Monoclinic Ge6TeSe5 from first principles

Ge6TeSe5 was modelled from GeTe (R3m) by replacing 83.3% of the Te by Se in an ordered pattern.

Method
The geometry is from r2SCAN (VASP, 500 eV cutoff) under symmetry constraints. Single-point runs followed with the hybrid PBE0@PBE (GPAW). Values from PBEsol (GPAW) follow a separate relaxation.

Computing times, on virtual CPUs of a shared Intel Xeon server
Method | k-points | One run
r2SCAN (VASP) | 4×5×5 | not given
r2SCAN (GPAW) | 4×5×5 | 11 min on 8 CPUs
PBEsol (GPAW) | 4×5×5 | 4 min on 2 CPUs
LAK (VASP) | 4×5×5 | not given
PBE0@PBE (GPAW) | 2×3×3 | 2 min on 2 CPUs
One run is the wall time to compute the 12-atom cell from scratch, at fixed geometry with those k-points, plus any analysis of its bands, orbitals and charges, which differs between methods.

The PBE0@PBE k-mesh misses a band edge, which was reached by a step of 0.57 eV along the r2SCAN bands. Spin-orbit coupling is left out of the properties listed below, though the crystal holds Te.

Properties
Property | Method and value
Band gap (eV) | r2SCAN gives 0.51, PBE0@PBE gives 1.25, PBEsol gives 0.28
Formation energy (eV/atom) | r2SCAN gives −0.143, PBEsol gives −0.222
Volume per atom (Å³) | r2SCAN gives 24.57, PBEsol gives 22.54

In r2SCAN the gap is indirect; the valence edge is mainly Se p and Ge s.

Stability
At 0 K, the machine-learned potential SevenNet-0 finds no imaginary vibration in a supercell of 24 atoms.

Structure
data_Ge6TeSe5
_symmetry_space_group_name_H-M 'Cm'
_symmetry_Int_Tables_number 8
_cell_length_a 7.585
_cell_length_b 11.875
_cell_length_c 6.863
_cell_angle_alpha 90
_cell_angle_beta 107.46
_cell_angle_gamma 90
loop_
_atom_site_label
_atom_site_fract_x
_atom_site_fract_y
_atom_site_fract_z
Ge1 0.0142 0 0.0046
Ge2 0.0145 0.3245 0.9985
Ge3 0.0193 0.1646 0.5029
Ge4 0.5143 0 0.5259
Te1 0.7141 0 0.2401
Se1 0.1989 0.1635 0.231
Se2 0.2017 0.3332 0.7375
Se3 0.1996 0 0.7263

Ge has 5 Se at 2.60 to 3.30 and 1 Te at 2.81 to 3.16 Å.